Relaxed structures: LaCrCl2F4

Biaxial strain was applied to LaCrCl2F4 in the (001) plane. Positive strain is tensile. Indices refer to the conventional cell of the ordered crystal (I4/mmm). The atoms and the rest of the lattice relaxed, so that the only stress is the imposed one.

LaCrCl2F4 (I4/mmm), spin-polarized, relaxed in PBEsol (VASP):
{"group": "I4/mmm", "cell": {"a": 5.927, "c": 10.194}, "sites": [["Cl", "4e", 0, 0, 0.2728], ["Cr", "2b", 0, 0, 0.5], ["F", "8h", 0.2271, 0.2271, 0.5], ["La", "2a", 0, 0, 0]]}

LaCrCl2F4 (I4/mmm), spin-polarized, relaxed in LDA (GPAW):
{"group": "I4/mmm", "cell": {"a": 5.863, "c": 10.08}, "sites": [["Cl", "4e", 0, 0, 0.2731], ["Cr", "2b", 0, 0, 0.5], ["F", "8h", 0.2262, 0.2262, 0.5], ["La", "2a", 0, 0, 0]]}

LaCrCl2F4 (I4/mmm), -1% biaxial strain in the (001) plane, spin-polarized, relaxed in PBEsol (VASP):
{"group": "I4/mmm", "cell": {"a": 5.868, "c": 10.213}, "sites": [["Cl", "4e", 0, 0, 0.2731], ["Cr", "2b", 0, 0, 0.5], ["F", "8h", 0.2275, 0.2275, 0.5], ["La", "2a", 0, 0, 0]]}

LaCrCl2F4 (I4/mmm), -1% biaxial strain in the (001) plane, spin-polarized, relaxed in r2SCAN+rVV10 (our DFT code):
{"group": "I4/mmm", "cell": {"a": 5.884, "c": 10.319}, "sites": [["Cl", "4e", 0, 0, 0.2727], ["Cr", "2b", 0, 0, 0.5], ["F", "8h", 0.2264, 0.2264, 0.5], ["La", "2a", 0, 0, 0]]}

LaCrCl2F4 (I4/mmm), +1% biaxial strain in the (001) plane, spin-polarized, relaxed in PBEsol (VASP):
{"group": "I4/mmm", "cell": {"a": 5.986, "c": 10.176}, "sites": [["Cl", "4e", 0, 0, 0.2726], ["Cr", "2b", 0, 0, 0.5], ["F", "8h", 0.2267, 0.2267, 0.5], ["La", "2a", 0, 0, 0]]}

LaCrCl2F4 (I4/mmm), +1% biaxial strain in the (001) plane, spin-polarized, relaxed in r2SCAN+rVV10 (our DFT code):
{"group": "I4/mmm", "cell": {"a": 6.002, "c": 10.285}, "sites": [["Cl", "4e", 0, 0, 0.2722], ["Cr", "2b", 0, 0, 0.5], ["F", "8h", 0.2255, 0.2255, 0.5], ["La", "2a", 0, 0, 0]]}

LaCrCl2F4 (I4/mmm), +2% biaxial strain in the (001) plane, spin-polarized, relaxed in PBEsol (VASP):
{"group": "I4/mmm", "cell": {"a": 6.046, "c": 10.158}, "sites": [["Cl", "4e", 0, 0, 0.2723], ["Cr", "2b", 0, 0, 0.5], ["F", "8h", 0.2262, 0.2262, 0.5], ["La", "2a", 0, 0, 0]]}

LaCrCl2F4 (I4/mmm), +2% biaxial strain in the (001) plane, spin-polarized, relaxed in LDA (GPAW):
{"group": "I4/mmm", "cell": {"a": 5.981, "c": 10.045}, "sites": [["Cl", "4e", 0, 0, 0.2727], ["Cr", "2b", 0, 0, 0.5], ["F", "8h", 0.2253, 0.2253, 0.5], ["La", "2a", 0, 0, 0]]}

LaCrCl2F4 (I4/mmm), +2% biaxial strain in the (001) plane, spin-polarized, relaxed in r2SCAN+rVV10 (our DFT code):
{"group": "I4/mmm", "cell": {"a": 6.062, "c": 10.268}, "sites": [["Cl", "4e", 0, 0, 0.2719], ["Cr", "2b", 0, 0, 0.5], ["F", "8h", 0.225, 0.225, 0.5], ["La", "2a", 0, 0, 0]]}

LaCrCl2F4 (I4/mmm), +2% biaxial strain in the (001) plane, other dimensions held, spin-polarized, relaxed in PBEsol (VASP):
{"group": "I4/mmm", "cell": {"a": 6.046, "c": 10.194}, "sites": [["Cl", "4e", 0, 0, 0.2725], ["Cr", "2b", 0, 0, 0.5], ["F", "8h", 0.2262, 0.2262, 0.5], ["La", "2a", 0, 0, 0]]}

LaCrCl2F4 (I4/mmm), +2% biaxial strain in the (001) plane, other dimensions held, spin-polarized, relaxed in r2SCAN+rVV10 (our DFT code):
{"group": "I4/mmm", "cell": {"a": 6.062, "c": 10.303}, "sites": [["Cl", "4e", 0, 0, 0.272], ["Cr", "2b", 0, 0, 0.5], ["F", "8h", 0.225, 0.225, 0.5], ["La", "2a", 0, 0, 0]]}
